Relaxed structures: CaCu2O3

The amount of Rh in CaCu2O3 was varied, by putting it in place of one Cu atom in cells of 24 and 12 atoms. In each cell the atoms and the lattice relaxed.

Rh substituting for Cu in CaCu2O3 (Pmmn), 12.5% Rh, relaxed in r2SCAN:
24
Lattice="-4.0419 -0.0359 -3.5886 4.0419 -0.0359 -3.5886 0 -10.2937 -0.0986" pbc="T T T"
Ca 0 -10.353 -6.883
O 0 -5.041 -6.831
Rh 0 -6.834 -5.957
Cu 0 -3.453 -5.905
O 0 -8.743 -5.133
O 0 -1.757 -5.084
Cu -2.026 -8.689 -5.042
Cu 2.026 -8.689 -5.042
Cu -2.023 -1.762 -4.975
Cu 2.023 -1.762 -4.975
O -2.036 -0.092 -4.175
O 2.036 -0.092 -4.175
Ca -1.953 -5.148 -4.047
Ca 1.953 -5.148 -4.047
Ca 0 -0.067 -3.216
O 0 -5.156 -2.957
Cu 0 -6.882 -2.291
Cu 0 -3.475 -2.192
O -2.044 -3.451 -2.146
O 2.044 -3.451 -2.146
O -2.09 -6.863 -2.014
O 2.09 -6.863 -2.014
O 0 -8.657 -1.656
O 0 -1.736 -1.484

Rh substituting for Cu in CaCu2O3 (Pmmn), 12.5% Rh, relaxed in PBEsol:
24
Lattice="-4.0438 -0.0264 -3.6147 4.0438 -0.0264 -3.6147 0 -10.1562 -0.0737" pbc="T T T"
Ca 0 -10.191 -6.9
O 0 -4.978 -6.893
Rh 0 -6.724 -5.983
Cu 0 -3.398 -5.954
O 0 -8.612 -5.132
O 0 -1.713 -5.122
Cu -2.03 -8.564 -5.044
Cu 2.03 -8.564 -5.044
Cu -2.024 -1.721 -5.002
Cu 2.024 -1.721 -5.002
O -2.04 -0.08 -4.165
O 2.04 -0.08 -4.165
Ca -1.952 -5.052 -4.07
Ca 1.952 -5.052 -4.07
Ca 0 -0.061 -3.238
O 0 -5.092 -3.005
Cu 0 -6.791 -2.31
O -2.048 -3.407 -2.16
Cu 0 -3.432 -2.211
O 2.048 -3.407 -2.16
O -2.128 -6.762 -2.01
O 2.128 -6.762 -2.01
O 0 -8.539 -1.648
O 0 -1.704 -1.497

Rh substituting for Cu in CaCu2O3 (Pmmn), 12.5% Rh, relaxed in HSE06 (doubtful: it relaxed to a cell whose proportions differ from the given one's by over 8%):
24
Lattice="-4.234 0.0008 -3.6595 4.234 0.0008 -3.6595 0 -9.9808 0.0013" pbc="T T T"
Ca 0 -0.009 -7.061
O 0 -4.862 -6.976
Rh 0 -6.637 -6.072
Cu 0 -3.326 -5.98
O -1.787 -6.61 -5.566
O 1.787 -6.61 -5.566
O 0 -8.499 -5.164
O 0 -1.64 -5.206
Cu -2.104 -1.648 -5.098
Cu 2.104 -1.648 -5.098
Cu -2.073 -8.384 -5.023
Cu 2.073 -8.384 -5.023
O -2.118 -0.048 -4.173
O 2.118 -0.048 -4.173
Ca -2.032 -4.852 -3.988
Ca 2.032 -4.852 -3.988
Ca 0 -0.033 -3.329
O 0 -4.994 -3.035
Cu 0 -6.672 -2.274
O -2.394 -3.344 -2.17
Cu 0 -3.335 -2.203
O 2.394 -3.344 -2.17
O 0 -8.384 -1.585
O 0 -1.625 -1.531

Rh substituting for Cu in CaCu2O3 (Pmmn), 25% Rh, relaxed in r2SCAN:
12
Lattice="0 0.0167 3.1904 3.8813 0 0 0 11.6051 0.0152" pbc="T T T"
Ca 0 11.579 0.136
O 0 5.945 1.227
Rh 0 3.926 1.543
Cu 0 7.793 1.546
O 1.941 3.793 1.567
O 1.941 7.763 1.585
O 0 1.852 1.683
Cu 1.941 1.861 1.691
O 0 9.675 1.706
Cu 1.941 9.679 1.72
O 1.941 11.556 1.794
Ca 1.941 5.914 3.052

Rh substituting for Cu in CaCu2O3 (Pmmn), 25% Rh, relaxed in PBEsol:
12
Lattice="0 0.0102 3.1813 3.8564 0 0 0 11.5774 -0.0082" pbc="T T T"
Ca 0 11.546 0.118
O 0 5.916 1.183
Rh 0 3.925 1.532
Cu 0 7.764 1.527
O 1.928 3.78 1.56
O 1.928 7.728 1.569
Cu 1.928 1.849 1.691
O 0 1.862 1.678
Cu 1.928 9.648 1.697
O 0 9.65 1.678
O 1.928 11.522 1.773
Ca 1.928 5.912 3.025

Rh substituting for Cu in CaCu2O3 (Pmmn), 25% Rh, relaxed in HSE06 (doubtful: it relaxed to a cell whose proportions differ from the given one's by over 8%):
12
Lattice="0 0.0859 3.379 3.986 0 0 0 10.9382 0.2713" pbc="T T T"
Ca 0 10.932 0.584
O 0 5.7 0.875
O 1.993 3.633 1.55
Rh 0 3.762 1.482
Cu 0 7.383 1.592
O 1.993 7.368 1.692
O 0 1.75 1.901
Cu 1.993 1.792 1.998
O 0 9.15 2.21
Cu 1.993 9.158 2.293
O 1.993 10.936 2.842
Ca 1.993 5.517 3.156
